Relaxed structures from a DFT study of Cl on O's site in Y2O3 (Ia-3)

They can include metastable forms and reference structures, such as a clean host or a free molecule. Learned potentials proposed many of the starting structures, and made any amorphous part.

A periodic cell (ClO47Y32, charge -1), relaxed in HSE06:
80
Lattice="0 0 -10.6087 0 10.6087 0 10.6087 0 0" pbc="T T T"
Y 5.319 0.009 -10.596
Y 2.663 3.022 -10.608
Y 7.958 7.618 -10.603
Y 2.668 8.268 -10.594
Y 0.008 10.601 -10.586
Y 7.877 2.287 -10.53
Y 0.03 5.359 -10.53
O 3.808 1.39 -9.602
O 1.509 6.69 -9.566
O 9.137 9.222 -9.574
O 6.762 3.933 -9.546
O 3.9 4.361 -9.301
O 4.277 9.102 -9.251
O 9.555 1.478 -9.219
O 1.029 3.792 -9.211
O 6.372 6.79 -9.243
O 6.684 0.996 -9.125
O 9.24 6.357 -9.093
O 1.391 9.546 -9.12
Y 0.047 7.901 -8.312
Y 5.182 2.782 -8.238
Y 3.051 10.585 -7.98
Y 8.266 10.588 -7.979
Y 7.635 5.276 -7.944
Y 2.425 5.156 -7.844
Y 0.018 2.63 -7.583
Y 5.316 7.938 -7.623
O 1.438 1.006 -6.836
O 4.442 1.294 -6.768
O 9.244 4.239 -6.755
O 3.921 6.448 -6.812
O 6.703 9.514 -6.784
O 6.491 3.758 -6.687
O 9.528 9.021 -6.731
O 1.042 6.789 -6.644
O 9.146 1.301 -6.355
O 6.79 6.642 -6.379
O 1.373 3.908 -6.286
O 3.817 9.207 -6.343
Y 2.965 2.49 -5.64
Y 10.602 10.405 -5.5
Y 5.222 5.182 -5.428
Y 7.983 2.965 -5.271
Y 10.607 5.292 -5.273
Y 2.675 7.602 -5.306
Y 7.921 8.239 -5.308
Y 5.316 10.554 -5.293
O 6.812 1.344 -4.241
O 3.818 3.909 -4.181
O 9.106 6.688 -4.232
O 1.509 9.265 -4.247
Cl 0.927 1.768 -4.065
O 3.927 1.028 -3.853
O 4.248 6.772 -3.936
O 6.385 9.077 -3.911
O 9.257 9.562 -3.864
O 9.531 3.844 -3.804
O 6.679 4.222 -3.82
O 1.373 6.369 -3.787
Y 5.3 2.636 -2.998
Y 0.003 7.957 -2.985
Y 3.002 5.298 -2.656
Y 8.26 5.331 -2.656
Y 7.634 10.6 -2.653
Y 2.388 10.563 -2.61
Y 5.311 7.931 -2.328
Y 10.457 2.799 -2.026
O 6.688 6.382 -1.508
O 3.94 9.554 -1.499
O 9.193 1.058 -1.429
O 6.344 1.477 -1.374
O 4.266 3.805 -1.403
O 1.356 4.313 -1.427
O 9.569 6.817 -1.364
O 1.07 9.12 -1.375
O 1.464 1.392 -1.089
O 3.826 6.693 -1.071
O 6.806 9.229 -1.049
O 9.034 3.993 -0.923
Y 5.321 5.306 -0.034

A periodic cell (ClO47Y32, net moment 1 μB), relaxed in HSE06:
80
Lattice="0 0 -10.6087 0 10.6087 0 10.6087 0 0" pbc="T T T"
Y 7.885 2.294 -10.553
Y 7.948 7.619 -10.604
Y 2.659 8.274 -10.603
Y -0.001 10.606 -10.597
Y 0.012 5.362 -10.547
O 3.799 1.385 -9.598
O 9.124 9.23 -9.58
O 6.763 3.928 -9.547
O 1.51 6.68 -9.544
O 4.271 9.097 -9.256
O 9.547 1.486 -9.227
O 1.03 3.801 -9.221
O 3.909 4.316 -9.237
O 6.361 6.783 -9.236
O 6.664 1.032 -9.123
O 9.231 6.359 -9.097
O 1.381 9.547 -9.126
Y 5.241 2.727 -8.284
Y 0.021 7.919 -8.318
Y 3.037 10.575 -7.99
Y 8.259 10.596 -7.985
Y 2.366 5.232 -7.9
Y 7.627 5.282 -7.946
Y 0.008 2.634 -7.599
Y 5.311 7.937 -7.625
O 1.44 1.027 -6.839
O 4.413 1.329 -6.772
O 9.236 4.234 -6.756
O 3.922 6.4 -6.806
O 6.69 9.524 -6.796
O 6.432 3.774 -6.683
O 1.039 6.796 -6.661
O 9.515 9.032 -6.742
O 9.139 1.311 -6.363
O 6.788 6.651 -6.365
O 3.814 9.202 -6.356
O 1.419 3.93 -6.332
Y 2.951 2.473 -5.622
Y 10.593 10.404 -5.511
Y 5.267 5.24 -5.375
Y 7.973 2.968 -5.276
Y 10.604 5.295 -5.275
Y 2.669 7.602 -5.307
Y 7.923 8.256 -5.31
Y 5.314 10.557 -5.301
O 1.505 9.27 -4.258
O 6.795 1.354 -4.247
O 3.826 3.928 -4.225
O 9.109 6.693 -4.244
Cl 0.917 1.778 -4.079
O 3.898 1.056 -3.883
O 4.26 6.779 -3.936
O 6.373 9.089 -3.917
O 9.252 9.571 -3.872
O 9.525 3.845 -3.815
O 6.674 4.243 -3.821
O 1.375 6.37 -3.8
Y 5.296 2.643 -3.003
Y -0.001 7.963 -2.993
Y 2.995 5.304 -2.657
Y 8.263 5.34 -2.655
Y 7.627 10.606 -2.659
Y 2.383 10.561 -2.612
Y 5.312 7.937 -2.322
Y 10.455 2.809 -2.033
O 6.678 6.375 -1.498
O 3.936 9.557 -1.502
O 9.19 1.067 -1.442
O 6.332 1.482 -1.381
O 4.252 3.81 -1.403
O 1.354 4.321 -1.434
O 9.564 6.825 -1.367
O 1.065 9.124 -1.381
O 1.462 1.399 -1.101
O 3.816 6.691 -1.065
O 6.798 9.233 -1.05
O 9.033 4.002 -0.929
Y 5.31 0.004 0
Y 2.654 3.017 -0.004
Y 5.308 5.309 -0.023

A periodic cell (ClO47Y32, charge +1), relaxed in DD-RSH-CAM:
80
Lattice="0 0 -10.6087 0 10.6087 0 10.6087 0 0" pbc="T T T"
Y 7.906 2.286 -10.576
Y 2.657 3.01 -10.601
Y 5.301 5.307 -10.607
Y 10.606 5.369 -10.557
Y 7.943 7.612 -10.605
Y 2.66 8.285 -10.603
Y 10.605 10.603 -10.607
O 3.825 1.375 -9.592
O 6.773 3.916 -9.55
O 1.488 6.698 -9.55
O 9.128 9.227 -9.583
O 9.556 1.48 -9.229
O 1.033 3.825 -9.224
O 6.354 6.769 -9.222
O 4.268 9.102 -9.249
O 6.681 1.032 -9.146
O 3.915 4.25 -9.121
O 9.22 6.362 -9.104
O 1.384 9.555 -9.131
Y 5.33 2.658 -8.344
Y 0 7.935 -8.332
Y 2.307 5.316 -7.958
Y 3.03 10.576 -7.996
Y 8.272 10.593 -7.993
Y 7.616 5.285 -7.945
Y 0.013 2.63 -7.604
Y 5.304 7.933 -7.618
O 1.44 1.027 -6.823
O 4.355 1.441 -6.761
O 3.927 6.339 -6.782
O 9.502 9.04 -6.753
O 6.68 9.538 -6.798
O 6.359 3.798 -6.677
O 9.241 4.224 -6.747
O 1.041 6.796 -6.675
O 9.142 1.313 -6.375
O 1.527 3.925 -6.382
O 6.792 6.67 -6.36
O 3.826 9.209 -6.365
Y 2.891 2.393 -5.52
Y 10.584 10.39 -5.519
Y 7.974 2.978 -5.278
Y 0.013 5.289 -5.276
Y 5.338 5.314 -5.298
Y 2.671 7.593 -5.308
Y 7.926 8.271 -5.307
Y 5.321 10.571 -5.313
O 6.778 1.369 -4.254
O 3.859 3.932 -4.291
O 9.13 6.688 -4.258
O 1.499 9.256 -4.262
Cl 0.861 1.739 -4.061
O 3.875 1.067 -3.887
O 4.265 6.784 -3.916
O 6.358 9.111 -3.923
O 9.246 9.559 -3.888
O 9.535 3.856 -3.815
O 6.693 4.248 -3.813
O 1.39 6.362 -3.815
Y 5.304 2.648 -3.005
Y 0.001 7.959 -3.004
Y 7.625 0 -2.667
Y 3.003 5.303 -2.652
Y 8.28 5.347 -2.649
Y 2.369 10.544 -2.601
Y 5.316 7.941 -2.304
Y 10.469 2.818 -2.022
O 6.671 6.361 -1.476
O 3.928 9.551 -1.496
O 9.192 1.077 -1.442
O 6.336 1.473 -1.393
O 4.245 3.82 -1.393
O 1.365 4.321 -1.419
O 9.556 6.821 -1.376
O 1.072 9.126 -1.388
O 1.466 1.402 -1.089
O 3.818 6.683 -1.051
O 6.794 9.227 -1.061
O 9.049 4 -0.935
Y 5.312 10.599 -0.017

A periodic cell (ClO47Y32, charge -1), relaxed in DD-RSH-CAM:
80
Lattice="0 0 -10.6087 0 10.6087 0 10.6087 0 0" pbc="T T T"
Y 5.319 0.009 -10.592
Y 7.959 7.613 -10.603
Y 2.665 8.275 -10.597
Y 0.01 10.601 -10.586
Y 7.874 2.281 -10.53
Y 0.032 5.359 -10.53
O 3.815 1.397 -9.592
O 1.501 6.698 -9.573
O 9.145 9.215 -9.574
O 6.756 3.929 -9.54
O 3.894 4.36 -9.31
O 9.551 1.471 -9.218
O 1.037 3.796 -9.205
O 6.373 6.783 -9.241
O 4.272 9.106 -9.247
O 6.693 0.991 -9.132
O 9.239 6.358 -9.099
O 1.395 9.543 -9.126
Y 0.049 7.899 -8.319
Y 5.179 2.787 -8.238
Y 3.051 10.583 -7.979
Y 8.274 10.585 -7.983
Y 7.632 5.277 -7.943
Y 2.422 5.154 -7.841
Y 0.014 2.626 -7.582
Y 5.319 7.94 -7.62
O 1.442 1.012 -6.839
O 4.439 1.289 -6.769
O 3.918 6.453 -6.807
O 6.708 9.512 -6.777
O 6.497 3.765 -6.687
O 9.241 4.235 -6.749
O 9.528 9.023 -6.737
O 1.046 6.783 -6.648
O 9.149 1.302 -6.36
O 6.784 6.646 -6.383
O 1.365 3.904 -6.289
O 3.825 9.202 -6.346
Y 2.97 2.493 -5.641
Y 10.602 10.402 -5.507
Y 5.224 5.183 -5.424
Y 7.987 2.971 -5.265
Y 10.604 5.295 -5.276
Y 2.674 7.6 -5.304
Y 7.92 8.242 -5.306
Y 5.316 10.55 -5.289
O 6.808 1.346 -4.24
O 3.824 3.909 -4.176
O 9.109 6.692 -4.229
O 1.502 9.262 -4.247
Cl 0.931 1.767 -4.065
O 3.93 1.029 -3.855
O 4.241 6.769 -3.931
O 6.386 9.079 -3.906
O 9.251 9.559 -3.875
O 9.532 3.853 -3.796
O 6.684 4.216 -3.823
O 1.374 6.367 -3.793
Y 5.301 2.634 -3.001
Y 0.004 7.958 -2.992
Y 3.006 5.304 -2.652
Y 8.265 5.331 -2.656
Y 7.628 10.6 -2.654
Y 2.383 10.563 -2.611
Y 5.308 7.934 -2.323
Y 10.453 2.799 -2.014
O 6.691 6.387 -1.506
O 3.932 9.556 -1.493
O 9.185 1.058 -1.419
O 6.343 1.469 -1.377
O 4.262 3.811 -1.409
O 1.36 4.308 -1.42
O 9.566 6.813 -1.37
O 1.074 9.128 -1.383
O 1.46 1.393 -1.088
O 3.835 6.698 -1.069
O 6.798 9.224 -1.052
O 9.038 3.991 -0.92
Y 2.663 3.021 -0.002
Y 5.324 5.304 -0.037

A periodic cell (ClO47Y32, net moment 1 μB), relaxed in DD-RSH-CAM:
80
Lattice="0 0 -10.6087 0 10.6087 0 10.6087 0 0" pbc="T T T"
Y 7.884 2.289 -10.553
Y 7.949 7.615 -10.607
Y 2.66 8.276 -10.6
Y 10.605 10.6 -10.601
Y 0.013 5.363 -10.543
O 3.807 1.389 -9.59
O 9.13 9.224 -9.578
O 6.758 3.924 -9.545
O 1.501 6.686 -9.547
O 4.267 9.106 -9.252
O 9.546 1.476 -9.226
O 1.037 3.805 -9.216
O 3.907 4.312 -9.243
O 6.364 6.779 -9.234
O 6.67 1.029 -9.132
O 9.228 6.362 -9.104
O 1.383 9.544 -9.133
Y 5.246 2.725 -8.286
Y 0.021 7.918 -8.322
Y 3.038 10.573 -7.987
Y 8.264 10.594 -7.989
Y 2.363 5.237 -7.904
Y 7.622 5.283 -7.947
Y 0.005 2.635 -7.594
Y 5.309 7.937 -7.621
O 1.44 1.029 -6.841
O 4.401 1.336 -6.769
O 9.233 4.233 -6.75
O 3.921 6.403 -6.8
O 6.694 9.522 -6.79
O 6.436 3.784 -6.684
O 1.043 6.79 -6.664
O 9.518 9.042 -6.742
O 9.141 1.311 -6.371
O 6.782 6.656 -6.37
O 3.824 9.2 -6.358
O 1.419 3.926 -6.341
Y 2.939 2.464 -5.606
Y 10.588 10.411 -5.506
Y 5.27 5.244 -5.372
Y 7.975 2.977 -5.275
Y 0.001 5.291 -5.279
Y 2.671 7.599 -5.31
Y 7.92 8.259 -5.309
Y 5.313 10.562 -5.305
O 1.496 9.265 -4.258
O 6.789 1.361 -4.247
O 3.838 3.926 -4.227
O 9.116 6.694 -4.244
Cl 0.913 1.775 -4.075
O 3.902 1.054 -3.88
O 4.254 6.775 -3.932
O 6.372 9.097 -3.915
O 9.246 9.562 -3.881
O 9.525 3.855 -3.809
O 6.679 4.241 -3.826
O 1.379 6.371 -3.808
Y 5.297 2.645 -3.005
Y -0.001 7.961 -2.999
Y 7.621 -0.001 -2.661
Y 2.999 5.303 -2.658
Y 8.268 5.341 -2.655
Y 2.376 10.557 -2.611
Y 5.31 7.938 -2.317
Y 10.458 2.806 -2.029
O 6.68 6.378 -1.493
O 3.927 9.556 -1.497
O 9.185 1.071 -1.434
O 6.333 1.474 -1.384
O 4.25 3.819 -1.407
O 1.355 4.316 -1.422
O 9.562 6.817 -1.372
O 1.072 9.125 -1.386
O 1.457 1.397 -1.095
O 3.822 6.693 -1.067
O 6.79 9.23 -1.054
O 9.045 3.995 -0.931
Y 5.309 0.004 0
Y 2.659 3.02 -0.006
Y 5.307 5.308 -0.021
